Trigonal BaSrGa3Al from first principles

The starting structure is that of Sr2In3Al (P3m1), with In replaced by Ga and half of the Sr replaced by Ba in one ordered arrangement.

Method
The geometry is from PBEsol (GPAW, 450 eV cutoff) under symmetry constraints. Values from the machine-learned potential PET-OMAD-S follow a separate relaxation.

Computing times, on virtual CPUs of a shared server
Method | k-points | One run
PBEsol (GPAW) | 9×9×4 | 2.8 min on 2 CPUs
PET-OMAD-S | n/a | under 1 s on 1 CPU
One run is the wall time to compute the 6-atom cell from scratch, at fixed geometry with those k-points, plus any analysis of its bands, orbitals and charges, which differs between methods.

The density of states is a broadened average over interpolated bands, and can be 20% or more from the value at the Fermi level itself. PBEsol: This metal's phonons change too much with the k-mesh or smearing to give.

Structure
{"space_group": "P3m1 (No. 156)", "abc_angstrom": [4.389, 4.389, 9.785], "angles": [90, 90, 120], "sites": [["Al", "1b", 0.3333, 0.6667, 0.4907], ["Ga", "1c", 0.6667, 0.3333, 0.49], ["Ga", "1c", 0.6667, 0.3333, 0.0083], ["Ga", "1b", 0.3333, 0.6667, 0.0109], ["Sr", "1a", 0, 0, 0.2483], ["Ba", "1a", 0, 0, 0.7518]]}

Stability
At 0 K, PBEsol finds no imaginary vibration at the zone centre.

Properties
Property | PBEsol | PET-OMAD-S
Formation energy (eV/atom) | −0.417 | −0.421
Volume per atom (Å³) | 27.21 | 26.90
Bulk modulus (GPa) | 42 | 39
Density of states at E_F (states/eV per atom) | 0.56 | n/a

It has no band gap in PBEsol.